Relaxed structures: W3Ag

In W3Ag, one W atom in 24 was replaced by V, Cr or Nb. All runs used one cell of 32 atoms, in which the atoms and the lattice relaxed.

W3Ag (Pm-3m), relaxed in r2SCAN:
{"group": "Pm-3m", "cell": {"a": 3.989}, "sites": [["Ag", "1b", 0.5, 0.5, 0.5], ["W", "3d", 0, 0, 0.5]]}

V substituting for W in W3Ag (Pm-3m), 1 in 24, relaxed in r2SCAN:
{"group": "P4/mmm", "cell": {"a": 7.937, "c": 8.033}, "sites": [["Ag", "4j", 0.2528, 0.2528, 0], ["Ag", "4k", 0.2491, 0.2491, 0.5], ["V", "1c", 0.5, 0.5, 0], ["W", "1a", 0, 0, 0], ["W", "1b", 0, 0, 0.5], ["W", "1d", 0.5, 0.5, 0.5], ["W", "2e", 0, 0.5, 0.5], ["W", "2f", 0, 0.5, 0], ["W", "8s", 0, 0.25, 0.2487], ["W", "8t", 0.2508, 0.5, 0.2508]]}

V substituting for W in W3Ag (Pm-3m), 1 in 24, relaxed in PBEsol:
{"group": "P4/mmm", "cell": {"a": 7.902, "c": 7.975}, "sites": [["Ag", "4j", 0.2525, 0.2525, 0], ["Ag", "4k", 0.2493, 0.2493, 0.5], ["V", "1c", 0.5, 0.5, 0], ["W", "1a", 0, 0, 0], ["W", "1b", 0, 0, 0.5], ["W", "1d", 0.5, 0.5, 0.5], ["W", "2e", 0, 0.5, 0.5], ["W", "2f", 0, 0.5, 0], ["W", "8s", 0, 0.2502, 0.249], ["W", "8t", 0.251, 0.5, 0.2504]]}

Cr substituting for W in W3Ag (Pm-3m), 1 in 24, relaxed in r2SCAN:
{"group": "P4/mmm", "cell": {"a": 7.937, "c": 8.005}, "sites": [["Ag", "4j", 0.2525, 0.2525, 0], ["Ag", "4k", 0.2504, 0.2504, 0.5], ["Cr", "1c", 0.5, 0.5, 0], ["W", "1a", 0, 0, 0], ["W", "1b", 0, 0, 0.5], ["W", "1d", 0.5, 0.5, 0.5], ["W", "2e", 0, 0.5, 0.5], ["W", "2f", 0, 0.5, 0], ["W", "8s", 0, 0.2513, 0.2495], ["W", "8t", 0.2531, 0.5, 0.2477]]}

Cr substituting for W in W3Ag (Pm-3m), 1 in 24, relaxed in PBEsol:
{"group": "P4/mmm", "cell": {"a": 7.9, "c": 7.955}, "sites": [["Ag", "4j", 0.2527, 0.2527, 0], ["Ag", "4k", 0.2503, 0.2503, 0.5], ["Cr", "1c", 0.5, 0.5, 0], ["W", "1a", 0, 0, 0], ["W", "1b", 0, 0, 0.5], ["W", "1d", 0.5, 0.5, 0.5], ["W", "2e", 0, 0.5, 0.5], ["W", "2f", 0, 0.5, 0], ["W", "8s", 0, 0.2512, 0.2495], ["W", "8t", 0.2529, 0.5, 0.2478]]}

Nb substituting for W in W3Ag (Pm-3m), 1 in 24, relaxed in r2SCAN:
{"group": "P4/mmm", "cell": {"a": 7.973, "c": 8.027}, "sites": [["Ag", "4j", 0.2503, 0.2503, 0], ["Ag", "4k", 0.2484, 0.2484, 0.5], ["Nb", "1c", 0.5, 0.5, 0], ["W", "1a", 0, 0, 0], ["W", "1b", 0, 0, 0.5], ["W", "1d", 0.5, 0.5, 0.5], ["W", "2e", 0, 0.5, 0.5], ["W", "2f", 0, 0.5, 0], ["W", "8s", 0, 0.2486, 0.2492], ["W", "8t", 0.2466, 0.5, 0.254]]}

Nb substituting for W in W3Ag (Pm-3m), 1 in 24, relaxed in PBEsol:
{"group": "P4/mmm", "cell": {"a": 7.936, "c": 7.973}, "sites": [["Ag", "4j", 0.25, 0.25, 0], ["Ag", "4k", 0.2487, 0.2487, 0.5], ["Nb", "1c", 0.5, 0.5, 0], ["W", "1a", 0, 0, 0], ["W", "1b", 0, 0, 0.5], ["W", "1d", 0.5, 0.5, 0.5], ["W", "2e", 0, 0.5, 0.5], ["W", "2f", 0, 0.5, 0], ["W", "8s", 0, 0.2488, 0.2494], ["W", "8t", 0.2471, 0.5, 0.2534]]}
